Orthorhombic MnZnTe2 from first principles

The starting structure is that of MnTe (P6_3/mmc), with 1/2 of the Mn replaced by Zn in one ordered arrangement.

How was it computed?
LDA: plane-wave DFT (GPAW), gave the structure

Computing times, on virtual CPUs of a shared server
Method | k-points | One run
LDA (GPAW) | 7×5×9 | 95 s on 8 CPUs
One run is the wall time to compute the 8-atom cell from scratch, at fixed geometry with those k-points, plus any analysis of its bands, orbitals and charges, which differs between methods.

The density of states is a broadened average over interpolated bands, and can be 20% or more from the value at the Fermi level itself. The formation energy's elemental references include antiferromagnetic fcc Mn. Bulk MnZnTe2 was computed with parallel spins. At its relaxed geometry under LDA, one antiparallel start ends about 115 meV per magnetic atom higher, and no other order was tried.

Where are the atoms?
The crystal is orthorhombic (Pnnm). Its primitive cell in POSCAR format:
MnZnTe2
1.0
5.354 0 0
0 7.2542 0
0 0 4.161
Mn Zn Te
2 2 4
Direct
0 0 0
0.5 0.5 0.5
0.5 0 0
0 0.5 0.5
0.2259 0.1671 0.5
0.7259 0.3329 0
0.2741 0.6671 0
0.7741 0.8329 0.5

What does the calculation predict?
Method | Formation energy (eV/atom) | Spin moment per atom (μB) | Volume per atom (Å³) | Density of states within 0.4 eV of E_F (states/eV per atom)
LDA | 0.029 | 0.70 | 20.20 | 0.76

It has no band gap in LDA, and the states at the Fermi level are mainly Mn d. The machine-learned potential PET-OMat-S has no result, as it relaxes the parent to another structure.

What has been measured?
A sample of this composition has been made, with a cell that fits F-43m (Hatt et al., 2024).

What is known of its stability?
In LDA it is unstable against its elements.